Relaxed structures: BaTiO3

In BaTiO3, every Ti atom was replaced by Nb, Ru or Pb. Each began in the structure of BaTiO3, and the atoms and the lattice relaxed within its symmetry.

BaTiO3 (R3m), relaxed in r2SCAN (VASP):
{"group": "R3m", "cell": {"a": 5.677, "c": 6.98}, "sites": [["Ba", "3a", 0, 0, 0.0003], ["O", "9b", 0.0053, 0.5026, 0.0143], ["Ti", "3a", 0, 0, 0.4886]]}

BaTiO3 (R3m), relaxed in MS-B86bl (VASP):
{"group": "R3m", "cell": {"a": 5.711, "c": 7.02}, "sites": [["Ba", "3a", 0, 0, 0.0003], ["O", "9b", 0.0049, 0.5025, 0.0142], ["Ti", "3a", 0, 0, 0.489]]}

BaTiO3 (R3m), relaxed in LAK (VASP):
{"group": "R3m", "cell": {"a": 5.73, "c": 7.04}, "sites": [["Ba", "3a", 0, 0, 0.0005], ["O", "9b", 0.0052, 0.5026, 0.0137], ["Ti", "3a", 0, 0, 0.4903]]}

BaTiO3 (R3m), relaxed in vdW-DF-C09 (SIESTA):
{"group": "R3m", "cell": {"a": 5.644, "c": 6.931}, "sites": [["Ba", "3a", 0, 0, 0.0018], ["O", "9b", 0.0034, 0.5017, 0.0129], ["Ti", "3a", 0, 0, 0.4912]]}

BaNbO3 (Pm-3m), relaxed in MS-B86bl (VASP):
{"group": "Pm-3m", "cell": {"a": 4.114}, "sites": [["Ba", "1a", 0, 0, 0], ["Nb", "1b", 0.5, 0.5, 0.5], ["O", "3c", 0, 0.5, 0.5]]}

BaNbO3 (Pm-3m), relaxed in LAK (VASP):
{"group": "Pm-3m", "cell": {"a": 4.172}, "sites": [["Ba", "1a", 0, 0, 0], ["Nb", "1b", 0.5, 0.5, 0.5], ["O", "3c", 0, 0.5, 0.5]]}

BaNbO3 (Pm-3m), relaxed in vdW-DF-C09 (SIESTA):
{"group": "Pm-3m", "cell": {"a": 4.083}, "sites": [["Ba", "1a", 0, 0, 0], ["Nb", "1b", 0.5, 0.5, 0.5], ["O", "3c", 0, 0.5, 0.5]]}

BaRuO3 (Pm-3m), spin-polarized, relaxed in MS-B86bl (VASP):
{"group": "Pm-3m", "cell": {"a": 4.038}, "sites": [["Ba", "1a", 0, 0, 0], ["O", "3c", 0, 0.5, 0.5], ["Ru", "1b", 0.5, 0.5, 0.5]]}

BaRuO3 (Pm-3m), spin-polarized, relaxed in LAK (VASP):
{"group": "Pm-3m", "cell": {"a": 4.087}, "sites": [["Ba", "1a", 0, 0, 0], ["O", "3c", 0, 0.5, 0.5], ["Ru", "1b", 0.5, 0.5, 0.5]]}

BaRuO3 (Pm-3m), spin-polarized, relaxed in vdW-DF-C09 (SIESTA) (doubtful):
{"group": "Pm-3m", "cell": {"a": 3.993}, "sites": [["Ba", "1a", 0, 0, 0], ["O", "3c", 0, 0.5, 0.5], ["Ru", "1b", 0.5, 0.5, 0.5]]}

BaPbO3 (Pm-3m), unstable to distortion according to a learned potential, relaxed in r2SCAN (VASP):
{"group": "Pm-3m", "cell": {"a": 4.298}, "sites": [["Ba", "1a", 0, 0, 0], ["O", "3c", 0, 0.5, 0.5], ["Pb", "1b", 0.5, 0.5, 0.5]]}

BaPbO3 (Pm-3m), unstable to distortion according to a learned potential, relaxed in MS-B86bl (VASP):
{"group": "Pm-3m", "cell": {"a": 4.347}, "sites": [["Ba", "1a", 0, 0, 0], ["O", "3c", 0, 0.5, 0.5], ["Pb", "1b", 0.5, 0.5, 0.5]]}

BaPbO3 (Pm-3m), unstable to distortion according to a learned potential, relaxed in LAK (VASP):
{"group": "Pm-3m", "cell": {"a": 4.345}, "sites": [["Ba", "1a", 0, 0, 0], ["O", "3c", 0, 0.5, 0.5], ["Pb", "1b", 0.5, 0.5, 0.5]]}

BaPbO3 (Pm-3m), unstable to distortion according to a learned potential, relaxed in vdW-DF-C09 (SIESTA):
{"group": "Pm-3m", "cell": {"a": 4.312}, "sites": [["Ba", "1a", 0, 0, 0], ["O", "3c", 0, 0.5, 0.5], ["Pb", "1b", 0.5, 0.5, 0.5]]}
